Monoclinic Mg3SnGe5P6 from first principles

Mg3SnGe5P6 was built from CaGe2P2 (R-3m) by replacing 16.7% of the Ge by Sn in an ordered pattern, then replacing Ca by Mg.

The geometry is from r2SCAN (VASP, 500 eV cutoff) under symmetry constraints. Single-point runs followed with the hybrid HSE06 (VASP). Values from the machine-learned potential PET-OMat-S follow a separate relaxation.

Computing times, on virtual CPUs of a shared Intel Xeon server
Method | k-points | One run
r2SCAN (VASP) | 5×5×4 | not given
r2SCAN (GPAW) | 5×5×4 | 17 min on 8 CPUs
MS0 (VASP) | 5×5×4 | not given
N12-SX (VASP) | 3×3×2 | not given
HSE06 (VASP) | 6×6×4 | not given
PET-OMat-S | n/a | under 1 s on 1 CPU
One run is the wall time to compute the 15-atom cell from scratch, at fixed geometry with those k-points, plus any analysis of its bands, orbitals and charges, which differs between methods. HSE06 (VASP) takes its exact exchange from every second k-point along each axis.

The formation energy's elemental references include orthorhombic P. HSE06 tends to make a metal's bands too wide and its moments too large, so a GGA is often nearer to measurement. The density of states is a broadened average over interpolated bands, and can be 20% or more from the value at the Fermi level itself.

The crystal is monoclinic (Cm). Its primitive cell in fractional coordinates:
a, b, c = 6.473, 6.473, 8.271 Å; α, β, γ = 97.48°, 82.52°, 60.04°
P 0.0712 0.26 0.7876
P 0.4015 0.5985 0.789
P 0.74 0.9288 0.7876
P 0.6128 0.3872 0.2073
P 0.9151 0.7358 0.207
P 0.2642 0.0849 0.207
Mg 0.0036 0.9964 0.9995
Mg 0.3336 0.3367 0.9988
Mg 0.6633 0.6664 0.9988
Sn 0.2067 0.7933 0.3792
Ge 0.5445 0.1219 0.3659
Ge 0.8781 0.4555 0.3659
Ge 0.4583 0.8793 0.6354
Ge 0.7863 0.2137 0.6356
Ge 0.1207 0.5417 0.6354

At 0 K, PET-OMat-S finds no imaginary vibration in a supercell of 60 atoms.

Method | Formation energy (eV/atom) | Volume per atom (Å³) | Bulk modulus (GPa) | Density of states within 0.4 eV of E_F (states/eV per atom)
r2SCAN | −0.182 | 19.33 | n/a | 0.23
HSE06 | n/a | n/a | n/a | 0.19
PET-OMat-S | −0.192 | 19.85 | 47 | n/a

It has no band gap in r2SCAN. It has none in HSE06 either.